Crystal record: TiNi2Au (Fm-3m)

This crystal was built from TiNi2Al (Fm-3m) by replacing Al by Au.

VASP relaxed the cell in PBEsol, with PBE PAW potentials (Ti_sv, Ni, Au), a 450 eV cutoff, Gaussian smearing of 0.1 eV. A copy was also relaxed with the machine-learned potential MACE-MPA-0, r2SCAN (GPAW) and PBE (Quantum ESPRESSO).

Computing times, on virtual CPUs of a shared server
Method | k-points | One run
PBEsol (VASP) | 10×10×10 | not given
PBE (Quantum ESPRESSO) | 10×10×10 | 2.8 min on 2 CPUs
r2SCAN (GPAW) | 10×10×10 | not given
MACE-MPA-0 | n/a | under 1 s on 1 CPU
One run is the wall time to compute the 4-atom cell from scratch, at fixed geometry with those k-points, plus any analysis of its bands, orbitals and charges, which differs between methods.

A machine-learned potential finds that this structure, once disturbed, distorts and gains at least 62 meV per atom. The density of states is a broadened average over interpolated bands, and can be 20% or more from the value at the Fermi level itself. The properties listed below are for a state with no moment on Ni. The Fermi velocity is from interpolated bands, which at times puts it 10 to 20% too low.

Formation energy (eV/atom): PBEsol gives −0.345, MACE-MPA-0 gives −0.285, r2SCAN gives −0.279, PBE gives −0.307
Volume per atom (Å³): PBEsol gives 13.08, MACE-MPA-0 gives 13.72, r2SCAN gives 13.39, PBE gives 13.67
Density of states at E_F (states/eV per atom): PBEsol gives 1.02, r2SCAN gives 0.94, PBE gives 1.03
Highest phonon at Γ (cm⁻¹): PBEsol gives 230, MACE-MPA-0 gives 191, PBE gives 218
Mean Fermi velocity (10⁵ m/s): PBEsol gives 3.1, r2SCAN gives 3.4, PBE gives 3.1

It has no band gap in PBEsol, and the states at the Fermi level are mainly Ni d and Ti d.

At 0 K, PBEsol finds it unstable against strain, though PBE finds no imaginary vibration at the zone centre.

The crystal is cubic (Fm-3m). Its primitive cell in extended XYZ format, in Å:
4
Lattice="0 2.9686 2.9686 2.9686 0 2.9686 2.9686 2.9686 0" pbc="T T T"
Au 0 0 0
Ti 2.969 2.969 2.969
Ni 1.484 1.484 1.484
Ni 4.453 4.453 4.453